Relaxed structures: Hg2OCl

In Hg2OCl, one Hg atom in 16 (2-fold site) was replaced by Ga, Cd or In. All runs used one cell of 32 atoms, in which the atoms and the lattice relaxed.

Hg2OCl (P-1), relaxed in r2SCAN+rVV10:
{"group": "P-1", "cell": {"a": 5.913, "b": 6.646, "c": 9.534, "alpha": 103.45, "beta": 90.0, "gamma": 116.4}, "sites": [["Cl", "2i", 0.0895, 0.6096, 0.8538], ["Cl", "2i", 0.4796, 0.3905, 0.6464], ["Hg", "1e", 0.5, 0.5, 0], ["Hg", "1g", 0, 0.5, 0.5], ["Hg", "2i", 0.1445, 0.8998, 0.1043], ["Hg", "2i", 0.2449, 0.1001, 0.396], ["Hg", "2i", 0.4085, 0, 0.7501], ["O", "2i", 0.0983, 0.8439, 0.5611], ["O", "2i", 0.2544, 0.1561, 0.9391]]}

Ga substituting for Hg (2-fold site) in Hg2OCl (P-1), 1 in 16, relaxed in r2SCAN:
32
Lattice="5.9618 -2.9949 -0.0642 3.2927 2.9274 9.2071 -5.9877 -9.0388 0.1804" pbc="T T T"
Hg 2.929 -1.544 -0.002
Hg 2.903 -7.47 0.053
O -1.115 -10.994 0.682
O -1.155 -4.942 0.66
Hg -0.986 -7.295 0.821
Hg 5.324 -4.059 1.071
Cl 2.048 -4.313 1.26
Cl -3.992 -7.312 1.404
Hg -0.616 -3.51 2.375
Hg -0.57 -9.636 2.467
Cl 2.795 -1.283 3.25
Cl 2.711 -7.251 3.314
Hg -0.32 -7.11 3.434
Hg 5.701 -4.128 3.794
O -0.185 -5.027 4.088
O 5.984 -1.865 4.228
Hg 1.742 -4.554 4.601
O 3.641 -4.093 5.174
Ga 7.283 -1.159 5.267
O -2.863 -7.108 5.421
Hg -2.105 -4.982 5.63
Hg 3.758 -1.885 5.563
Cl 0.545 -8.016 5.895
Cl 0.722 -1.987 6.086
Hg 4.014 -5.562 6.884
Hg 3.826 0.482 6.884
Cl 7.019 -1.801 7.469
Cl 1.264 -5.072 7.805
Hg 3.929 -1.902 8.295
Hg -1.914 -4.933 8.362
O 4.303 -4.138 8.633
O 4.307 1.857 8.618

Ga substituting for Hg (2-fold site) in Hg2OCl (P-1), 1 in 16, relaxed in PBEsol:
32
Lattice="5.912 -2.9981 -0.0472 3.2893 2.9283 9.1109 -5.9181 -9.0096 0.1457" pbc="T T T"
Hg 2.895 -1.542 0.013
Hg 2.889 -7.459 0.056
O -1.127 -4.942 0.64
O -1.087 -10.979 0.658
Hg -0.998 -7.278 0.817
Hg 5.208 -4.074 1.067
Cl 2.058 -4.277 1.243
Cl -3.934 -7.246 1.36
Hg -0.587 -3.509 2.338
Hg -0.547 -9.614 2.412
Cl 2.758 -1.234 3.211
Cl 2.698 -7.193 3.275
Hg -0.265 -7.116 3.411
Hg 5.718 -4.151 3.766
O -0.168 -5.021 4.03
O 5.928 -1.885 4.174
Hg 1.749 -4.537 4.546
O 3.645 -4.069 5.108
Ga 7.238 -1.177 5.213
O -2.782 -7.077 5.304
Hg -2.092 -4.94 5.543
Hg 3.729 -1.866 5.487
Cl 0.575 -8.011 5.832
Cl 0.747 -2.012 6.027
Hg 3.999 -5.534 6.812
Hg 3.814 0.495 6.809
Cl 6.989 -1.84 7.407
Cl 1.288 -5.081 7.714
Hg 3.966 -1.881 8.203
Hg -1.811 -4.902 8.251
O 4.284 1.87 8.535
O 4.292 -4.109 8.55

Ga substituting for Hg (2-fold site) in Hg2OCl (P-1), 1 in 16, relaxed in r2SCAN+rVV10:
32
Lattice="5.8869 -2.9782 -0.0218 3.3067 2.8919 9.1739 -5.8907 -8.9469 0.1417" pbc="T T T"
Hg 2.865 -1.51 0.016
Hg 2.873 -7.414 0.096
O -1.099 -10.891 0.677
O -1.118 -4.916 0.672
Hg -0.965 -7.252 0.837
Hg 5.158 -4.053 1.094
Cl 2.083 -4.293 1.276
Cl -3.923 -7.272 1.403
Hg -0.598 -3.474 2.367
Hg -0.536 -9.548 2.459
Cl 2.752 -1.288 3.246
Cl 2.672 -7.208 3.297
Hg -0.431 -7.064 3.489
Hg -0.147 -1.137 3.819
O -0.164 -4.971 4.059
O 5.965 -1.86 4.229
Hg 1.771 -4.531 4.564
O 3.668 -4.072 5.147
Ga 7.279 -1.155 5.248
O -2.693 -7.041 5.303
Hg -2.018 -4.889 5.583
Hg 3.788 -1.888 5.552
Cl 0.648 -7.931 5.895
Cl 0.792 -1.979 6.089
Hg 4.015 -5.497 6.883
Hg 3.864 0.47 6.851
Cl 7.005 -1.797 7.451
Cl 1.277 -5.009 7.751
Hg -1.849 -4.873 8.303
Hg 3.926 -1.881 8.28
O 4.297 -4.104 8.632
O 4.273 1.843 8.581

Cd substituting for Hg (2-fold site) in Hg2OCl (P-1), 1 in 16, relaxed in r2SCAN:
32
Lattice="6.0302 -2.9425 -0.0031 3.4688 2.9631 9.1707 -6.1006 -8.9699 0.0492" pbc="T T T"
Hg -3.05 -4.485 0.025
Hg 3.015 -1.471 -0.002
O -1.193 -10.896 0.616
O -1.145 -4.935 0.578
Hg 5.168 -4.147 0.907
Hg -0.884 -7.151 0.963
Cl 1.968 -4.167 1.349
Cl -4.129 -7.18 1.436
Hg -0.69 -3.548 2.324
Hg -0.739 -9.502 2.364
Cl 2.771 -7.185 3.293
Cl 2.688 -0.949 3.381
Hg 5.577 -4.1 3.606
Hg -0.544 -7.111 3.667
O 5.792 -1.932 4.02
O -0.204 -4.932 4.071
Hg 1.699 -4.475 4.608
Cd 1.734 1.482 4.585
O 3.602 -4.017 5.145
O -2.393 -7.018 5.197
Hg 3.942 -1.838 5.55
Hg -2.179 -4.849 5.611
Cl 0.71 -8 5.836
Cl 0.627 -1.765 5.924
Hg 4.089 -5.401 6.893
Hg 4.138 0.553 6.853
Cl 7.528 -1.769 7.781
Cl 1.43 -4.782 7.868
Hg -1.77 -4.802 8.31
Hg 4.282 -1.798 8.254
O 4.543 -4.014 8.639
O 4.591 1.946 8.601

Cd substituting for Hg (2-fold site) in Hg2OCl (P-1), 1 in 16, relaxed in PBEsol:
32
Lattice="5.9809 -2.9405 0.0079 3.4571 2.9609 9.0752 -6.0465 -8.9551 0.0334" pbc="T T T"
Hg -3.023 -4.478 0.017
Hg 2.99 -1.47 0.004
O -1.171 -10.891 0.597
O -1.128 -4.94 0.564
Hg -0.909 -7.15 0.946
Hg 5.09 -4.151 0.905
Cl 1.961 -4.133 1.337
Cl -4.078 -7.137 1.407
Hg -0.717 -9.496 2.329
Hg -0.677 -3.548 2.294
Cl 2.748 -7.136 3.259
Cl 2.673 -0.919 3.342
Hg -0.489 -7.117 3.63
Hg 5.572 -4.109 3.583
O -0.198 -4.937 4.026
O 5.751 -1.941 3.99
Cd 1.729 1.48 4.538
Hg 1.696 -4.467 4.558
O -2.359 -6.993 5.127
O 3.59 -3.997 5.091
Hg -2.181 -4.826 5.533
Hg 3.881 -1.818 5.486
Cl 0.719 -8.015 5.775
Cl 0.643 -1.798 5.857
Hg 4.069 -5.387 6.823
Hg 4.108 0.561 6.788
Cl 7.469 -1.797 7.709
Cl 1.431 -4.802 7.78
Hg -1.699 -4.784 8.211
Hg 4.301 -1.785 8.171
O 4.562 1.956 8.52
O 4.519 -3.994 8.552

Cd substituting for Hg (2-fold site) in Hg2OCl (P-1), 1 in 16, relaxed in r2SCAN+rVV10:
32
Lattice="5.9728 -2.9229 0.01 3.4531 2.9381 9.1044 -6.0447 -8.9147 0.0448" pbc="T T T"
Hg -3.022 -4.457 0.022
Hg 2.986 -1.461 0.005
O -1.168 -10.836 0.613
O -1.122 -4.913 0.574
Hg 5.114 -4.135 0.906
Hg -0.884 -7.122 0.952
Cl 1.981 -4.147 1.371
Cl -4.058 -7.146 1.451
Hg -0.684 -3.529 2.309
Hg -0.731 -9.449 2.353
Cl 2.716 -7.151 3.254
Cl 2.653 -0.986 3.322
Hg -0.511 -7.078 3.642
Hg 5.539 -4.083 3.595
O -0.21 -4.905 4.045
O 5.737 -1.923 4.008
Hg 1.691 -4.45 4.58
Cd 1.727 1.469 4.552
O 3.591 -3.995 5.114
O -2.356 -6.977 5.151
Hg 3.893 -1.821 5.517
Hg -2.158 -4.816 5.564
Cl 0.728 -7.914 5.837
Cl 0.666 -1.749 5.905
Hg 4.112 0.549 6.806
Hg 4.065 -5.371 6.851
Cl 7.439 -1.753 7.708
Cl 1.4 -4.752 7.789
Hg 4.265 -1.777 8.207
Hg -1.733 -4.765 8.254
O 4.55 1.936 8.546
O 4.503 -3.986 8.585

In substituting for Hg (2-fold site) in Hg2OCl (P-1), 1 in 16, relaxed in r2SCAN:
32
Lattice="6.0039 -2.9774 -0.0241 3.4027 2.9588 9.1523 -6.0953 -9.1177 0.1434" pbc="T T T"
O -1.146 -5.025 0.621
O -1.226 -11.085 0.701
Hg 5.156 -4.218 0.94
Hg -0.864 -7.268 0.969
Cl 1.969 -4.139 1.407
Cl -4.03 -7.218 1.852
Hg -0.849 -9.646 2.396
Hg -0.699 -3.637 2.359
Cl 2.678 -7.129 3.281
Cl 2.64 -0.945 3.462
Hg -0.515 -7.24 3.666
Hg 5.47 -4.229 3.651
O 5.823 -2.001 3.992
O -0.234 -5.073 4.121
In -4.304 -7.632 4.381
Hg 1.666 -4.539 4.666
O -2.492 -7.171 5.193
O 3.579 -4.065 5.192
Hg -2.162 -4.915 5.549
Hg 4.009 -1.913 5.623
Cl 0.713 -8.406 5.727
Cl 0.599 -1.887 5.955
Hg 4.012 0.533 6.843
Hg 4.002 -5.538 6.932
Cl 7.407 -1.882 7.821
Cl 1.228 -4.919 7.963
Hg 3.94 -7.963 8.279
Hg 4.186 -1.842 8.327
O 4.445 -4.117 8.647
O 4.47 1.951 8.568
Hg 6.371 1.478 9.121
Hg 0.351 -1.603 9.214

In substituting for Hg (2-fold site) in Hg2OCl (P-1), 1 in 16, relaxed in PBEsol:
32
Lattice="5.9596 -2.9715 -0.0072 3.4063 2.9595 9.0517 -6.0438 -9.0871 0.1096" pbc="T T T"
O -1.124 -5.018 0.599
O -1.194 -11.062 0.667
Hg -0.889 -7.247 0.95
Hg 5.08 -4.216 0.936
Cl 1.965 -4.111 1.398
Cl -3.997 -7.179 1.758
Hg -0.823 -9.618 2.348
Hg -0.689 -3.626 2.326
Cl 2.65 -7.097 3.237
Cl 2.628 -0.921 3.404
Hg -0.467 -7.229 3.627
Hg 5.471 -4.218 3.626
O 5.771 -1.997 3.958
O -0.231 -5.06 4.067
In -4.257 -7.591 4.298
Hg 1.662 -4.527 4.608
O -2.44 -7.128 5.115
O 3.568 -4.045 5.137
Hg -2.181 -4.882 5.471
Hg 3.922 -1.888 5.549
Cl 0.726 -8.387 5.667
Cl 0.624 -1.906 5.875
Hg 3.999 0.542 6.775
Hg 3.998 -5.511 6.86
Cl 7.372 -1.888 7.741
Cl 1.26 -4.912 7.852
Hg -1.909 -4.943 8.212
Hg 4.243 -1.817 8.234
O 4.472 1.957 8.483
O 4.448 -4.08 8.551
Hg 6.366 1.473 9.026
Hg 0.388 -1.583 9.095

In substituting for Hg (2-fold site) in Hg2OCl (P-1), 1 in 16, relaxed in r2SCAN+rVV10:
32
Lattice="5.9559 -2.9566 -0.0133 3.3877 2.9303 9.0657 -6.0461 -9.0535 0.1413" pbc="T T T"
O -1.123 -5.003 0.615
O -1.203 -11.024 0.702
Hg 5.114 -4.206 0.93
Hg -0.857 -7.235 0.953
Cl 1.993 -4.108 1.438
Cl -3.985 -7.187 1.803
Hg -0.697 -3.617 2.34
Hg -0.843 -9.584 2.382
Cl 2.62 -7.099 3.232
Cl 2.6 -0.964 3.392
Hg -0.496 -7.2 3.641
Hg 5.431 -4.209 3.634
O 5.769 -1.989 3.969
O -0.245 -5.041 4.087
In -4.269 -7.588 4.352
Hg 1.653 -4.513 4.629
O -2.46 -7.121 5.144
O 3.566 -4.039 5.151
Hg -2.162 -4.877 5.503
Hg 3.946 -1.894 5.575
Cl 0.723 -8.32 5.729
Cl 0.64 -1.875 5.924
Hg 3.998 0.531 6.782
Hg 3.984 -5.499 6.877
Cl 7.329 -1.871 7.719
Cl 1.208 -4.9 7.853
Hg -1.983 -4.93 8.249
Hg 4.191 -1.81 8.267
O 4.442 1.94 8.494
O 4.418 -4.075 8.572
Hg 6.338 1.451 9.04
Hg 0.366 -1.599 9.124
